Sb2NbAsO10 (Amm2)

This crystal was derived from Ta2NbVO10 (Amm2; itself made from Ta2O5 by substitution) by replacing V by As, then replacing Ta by Sb.

How was it computed?
The geometry is from PBE (our DFT code, 420 eV cutoff) under symmetry constraints. Single-point runs followed with the hybrid PBE0 (VASP) and r2SCAN (VASP). Values from the machine-learned potential MACE-MPA-0 follow a separate relaxation.

Computing times, on virtual CPUs of a shared Intel Xeon (Granite Rapids) server
Method | k-points | One run
PBE (our DFT code) | 4×5×5 | 1.9 min on 1 CPU
r2SCAN (VASP) | 4×5×5 | not given
PBE0 (VASP) | 2×3×3 | not given
MACE-MPA-0 | n/a | under 1 s on 1 CPU
One run is the wall time to compute the 14-atom cell from scratch, at fixed geometry with those k-points, plus any analysis of its bands, orbitals and charges, which differs between methods.

A machine-learned potential finds that this structure, once disturbed, distorts and gains at least 7 meV per atom.

Where are the atoms?
The crystal is orthorhombic, Amm2 (No. 38), with a = 6.929 Å, b = 6.891 Å, c = 9.321 Å. Its sites are O 2a (0, 0, 0.981), 4c (0.286, 0, 0.176), 4d (0, 0.224, 0.301), 2b (1/2, 0, 0.510), 4c (0.207, 0, 0.688), 4e (1/2, 0.284, 0.339); As 2a (0, 0, 0.795); Nb 2a (0, 0, 0.189); Sb 2b (1/2, 0, 0.712), 2b (1/2, 0, 0.303). Nb has 5 O at 1.87 to 1.99 Å; Sb has 5 O at 1.88 to 2.05 Å; As has 5 O at 1.74 to 1.90 Å.

What does the calculation predict?
Band gap (eV): PBE gives 1.27, PBE0 gives 3.52, r2SCAN gives 1.71
Formation energy (eV/atom): PBE gives −1.423, MACE-MPA-0 gives −1.606
Volume per atom (Å³): PBE gives 15.89, MACE-MPA-0 gives 16.20
Harmonic-mean electron mass (m_e): PBE gives 0.478, r2SCAN gives 0.482
Harmonic-mean hole mass (m_e): PBE gives 1.86, r2SCAN gives 1.82

In PBE the gap is indirect; the valence edge is mainly O p; the conduction edge is mainly Sb s and O p.

What is known of its stability?
At 0 K, PBE finds it unstable against strain.